Magnetic moments of SrCo6As4 (P-6m2)

The starting structure is that of SrRh6As4 (P-6m2), with Rh replaced by Co.

Method
VASP relaxed the atoms and the lattice in PBE, with PBE PAW potentials (Co, As, Sr_sv), a 520 eV cutoff, Gaussian smearing of 0.1 eV and 5×5×7 k-points along the computed cell's own vectors. The spins are collinear and spin–orbit coupling is left out, so no moment has an orbital part. An atom's moment is the part within a sphere round it, so the atoms' moments needn't add up to the cell's. In a test, a search of spin orders like the one below ended with antiparallel spins for three in four known antiferromagnets, and with parallel ones for seven in eight ferromagnets.

Computing times, on virtual CPUs of a shared Intel Xeon server
Method | k-points | Work | Runs | Total CPU time
PBE (VASP) | 5×5×7 | 1 cell of 11 atoms, relaxed | 6 | 5.1 h
A total includes any relaxation, mostly from another method's geometry, and further runs for band edges, spin states, other properties or references, whose cells and meshes can differ.

The PBE formation energy is against the pure elements, each relaxed by the same method, and has no fitted corrections. In a test on known compounds, such values lay typically 0.05 eV per atom from measured enthalpies, and over 0.18 in one case of ten. It doesn't show whether the crystal is stable against other compounds.

Structure
The crystal is hexagonal, P-6m2 (No. 187), with a = 6.874 Å, c = 3.702 Å. These and the sites are of the conventional cell, and the computed one has 11 atoms.

Element | Site | Position | Spin moment in PBE (μB)
Co | 3k | 0.2524, 0.1262, 1/2 | 0.03
Co | 3j | 0.2032, 0.4064, 0 | 0.11
As | 3k | 0.0495, 0.5248, 1/2 | 0.00
As | 1a | 0, 0, 0 | 0.00
Sr | 1e | 2/3, 1/3, 0 | 0.00

Results
Property | Method and value
Net spin moment of the 11-atom cell | PBE gives 0.39 μB
Formation energy | PBE gives −0.315 eV/atom
Volume | PBE gives 13.77 Å³ per atom

In PBE the state given has parallel spins, and no gap or one of under 0.1 eV. Its spins started with sizes of 2.5 μB on Co. The crystal was first relaxed from a start with parallel spins, and two other patterns of signs were then tried at that geometry. The first state is the one given. The nearest other had no atom with a moment of 0.1 μB or more, with a net moment of 0.00 μB for this cell, and lay within 1 meV per atom of Co of it, above or below. So small a difference leaves the true order open. The relaxation kept the symmetry of the atoms and their starting spins. Any distortions of under 0.02 Å were then averaged out.